Relaxed structures: CdGePAs

In CdGePAs, a fraction x of the Cd atoms was replaced by Zn. Every composition used one cell of 8 atoms with 2 of these sites, and the atoms and the lattice relaxed.

CdGePAs (I212121), relaxed in PBEsol (GPAW):
{"group": "I2_12_12_1", "cell": {"a": 5.776, "b": 5.86, "c": 11.114}, "sites": [["As", "4a", 0.2306, 0.5, 0.25], ["Cd", "4c", 0, 0.25, 0.6155], ["Ge", "4c", 0, 0.25, 0.1224], ["P", "4b", 0.25, 0.0326, 0]]}

ZnCdGe2P2As2 (C2), relaxed in r2SCAN (GPAW):
{"group": "C2", "cell": {"a": 8.036, "b": 11.071, "c": 5.668, "beta": 134.58}, "sites": [["As", "4c", 0.2385, 0.0026, 0.4982], ["Cd", "2b", 0, 0.6417, 0.5], ["Ge", "2a", 0, 0.3806, 0], ["Ge", "2b", 0, 0.1358, 0.5], ["P", "4c", 0.2285, 0.2628, 0.9661], ["Zn", "2a", 0, 0.8745, 0]]}

ZnGePAs (I212121), relaxed in PBEsol (GPAW):
{"group": "I2_12_12_1", "cell": {"a": 5.518, "b": 5.562, "c": 10.978}, "sites": [["As", "4a", 0.2429, 0, 0.25], ["Ge", "4c", 0, 0.25, 0.8774], ["P", "4b", 0.25, 0.4944, 0], ["Zn", "4c", 0, 0.25, 0.384]]}

ZnGePAs (I212121), relaxed in HSE06 (VASP):
{"group": "I2_12_12_1", "cell": {"a": 5.555, "b": 5.598, "c": 10.984}, "sites": [["As", "4a", 0.2499, 0, 0.25], ["Ge", "4c", 0, 0.25, 0.8779], ["P", "4b", 0.25, 0.4888, 0], ["Zn", "4c", 0, 0.25, 0.3828]]}
